Relaxed structures: InP

In InP, every In atom was replaced by Ga or Sn. Each began in the structure of InP, and the atoms and the lattice relaxed within its symmetry.

InP (Fm-3m), relaxed in LDA (GPAW):
{"group": "Fm-3m", "cell": {"a": 5.407}, "sites": [["In", "4a", 0, 0, 0], ["P", "4b", 0, 0, 0.5]]}

InP (Fm-3m), relaxed in HSE12s (VASP):
{"group": "Fm-3m", "cell": {"a": 5.471}, "sites": [["In", "4a", 0, 0, 0], ["P", "4b", 0, 0, 0.5]]}

GaP (Fm-3m), relaxed in LDA (GPAW):
{"group": "Fm-3m", "cell": {"a": 5.076}, "sites": [["Ga", "4a", 0, 0, 0], ["P", "4b", 0, 0, 0.5]]}

SnP (Fm-3m), relaxed in r2SCAN (VASP):
{"group": "Fm-3m", "cell": {"a": 5.551}, "sites": [["P", "4b", 0, 0, 0.5], ["Sn", "4a", 0, 0, 0]]}

SnP (Fm-3m), relaxed in SG4 (VASP):
{"group": "Fm-3m", "cell": {"a": 5.489}, "sites": [["P", "4b", 0, 0, 0.5], ["Sn", "4a", 0, 0, 0]]}

SnP (Fm-3m), relaxed in LDA (GPAW):
{"group": "Fm-3m", "cell": {"a": 5.471}, "sites": [["P", "4b", 0, 0, 0.5], ["Sn", "4a", 0, 0, 0]]}

SnP (Fm-3m), relaxed in HSE06 (VASP):
{"group": "Fm-3m", "cell": {"a": 5.531}, "sites": [["P", "4b", 0, 0, 0.5], ["Sn", "4a", 0, 0, 0]]}

SnP (Fm-3m), relaxed in HSE12s (VASP):
{"group": "Fm-3m", "cell": {"a": 5.519}, "sites": [["P", "4b", 0, 0, 0.5], ["Sn", "4a", 0, 0, 0]]}

GaP (Fm-3m), held on the lattice of InP, relaxed in r2SCAN (VASP):
{"group": "Fm-3m", "cell": {"a": 5.495}, "sites": [["Ga", "4a", 0, 0, 0], ["P", "4b", 0, 0, 0.5]]}

GaP (Fm-3m), held on the lattice of InP, relaxed in PBEsol (VASP):
{"group": "Fm-3m", "cell": {"a": 5.458}, "sites": [["Ga", "4a", 0, 0, 0], ["P", "4b", 0, 0, 0.5]]}

GaP (Fm-3m), held on the lattice of InP, relaxed in SG4 (VASP):
{"group": "Fm-3m", "cell": {"a": 5.437}, "sites": [["Ga", "4a", 0, 0, 0], ["P", "4b", 0, 0, 0.5]]}

GaP (Fm-3m), held on the lattice of InP, relaxed in LDA (GPAW):
{"group": "Fm-3m", "cell": {"a": 5.407}, "sites": [["Ga", "4a", 0, 0, 0], ["P", "4b", 0, 0, 0.5]]}

GaP (Fm-3m), held on the lattice of InP, relaxed in HSE06 (VASP):
{"group": "Fm-3m", "cell": {"a": 5.477}, "sites": [["Ga", "4a", 0, 0, 0], ["P", "4b", 0, 0, 0.5]]}

GaP (Fm-3m), held on the lattice of InP, relaxed in HSE12s (VASP):
{"group": "Fm-3m", "cell": {"a": 5.471}, "sites": [["Ga", "4a", 0, 0, 0], ["P", "4b", 0, 0, 0.5]]}
